Relaxed structures: HfRu2IrO8

One point defect at a time was put into HfRu2IrO8: O vacancy (next to 2 Hf and 1 Ir); O vacancy (next to 3 Ru); O vacancy (next to 1 Hf and 2 Ru). The perfect cell has 24 atoms. Its lattice was held, and the atoms relaxed.

A neutral O vacancy (next to 2 Hf and 1 Ir) in HfRu2IrO8 (Pmmm), 24-atom cell, relaxed in PBE (Quantum ESPRESSO):
{"group": "Cmm2", "cell": {"a": 6.339, "b": 13.073, "c": 6.556}, "sites": [["Hf", "4d", 0.2461, 0.5, 0.5051], ["Ir", "2a", 0, 0, 0.9539], ["Ir", "2b", 0, 0.5, 0.0013], ["O", "2a", 0, 0, 0.3371], ["O", "2b", 0, 0.5, 0.3096], ["O", "2b", 0, 0.5, 0.7069], ["O", "4e", 0, 0.2491, 0.8074], ["O", "4e", 0, 0.2519, 0.1962], ["O", "8f", 0.2458, 0.0957, 0.9867], ["O", "8f", 0.25, 0.3417, 0.5059], ["Ru", "4c", 0.25, 0.25, 0.9999], ["Ru", "4e", 0, 0.2498, 0.5028]]}

A neutral O vacancy (next to 3 Ru) in HfRu2IrO8 (Pmmm), 24-atom cell, relaxed in PBE (Quantum ESPRESSO):
{"group": "Cmm2", "cell": {"a": 6.339, "b": 13.073, "c": 6.556}, "sites": [["Hf", "4c", 0.25, 0.25, 0.4993], ["Ir", "4e", 0, 0.2506, 0.0007], ["O", "2a", 0, 0, 0.8202], ["O", "2b", 0, 0.5, 0.1954], ["O", "2b", 0, 0.5, 0.7936], ["O", "4e", 0, 0.2503, 0.3021], ["O", "4e", 0, 0.2511, 0.6983], ["O", "8f", 0.2461, 0.0908, 0.4936], ["O", "8f", 0.2496, 0.1529, 0.0011], ["Ru", "2a", 0, 0, 0.5316], ["Ru", "2b", 0, 0.5, 0.4955], ["Ru", "4d", 0.2462, 0.5, 0.9949]]}

A neutral O vacancy (next to 1 Hf and 2 Ru) in HfRu2IrO8 (Pmmm), 24-atom cell, relaxed in PBE (Quantum ESPRESSO):
23
Lattice="6.3395 0 0 0 -6.5558 0 -3.1697 0 -6.5366" pbc="T T T"
O 0 -3.278 -5.333
O 3.17 -3.278 -5.337
O 0 0 -4.536
O 3.17 0 -4.531
Hf 3.17 -3.278 -3.387
Ir 1.587 0 -3.265
Ir 4.753 0 -3.265
O 1.601 -4.575 -3.226
O 4.739 -4.575 -3.226
Hf 0 -3.278 -3.167
O 1.601 -1.981 -3.226
O 4.739 -1.981 -3.226
O 0 0 -2.013
O 3.17 0 -2.005
O 0 -3.278 -1.168
O 1.592 -5.27 -0.037
O 4.747 -5.27 -0.037
Ru 1.664 -3.278 -0.011
Ru 4.676 -3.278 -0.011
O 1.592 -1.286 -0.037
O 4.747 -1.286 -0.037
Ru 0 0 -0.018
Ru 3.17 0 -0.002
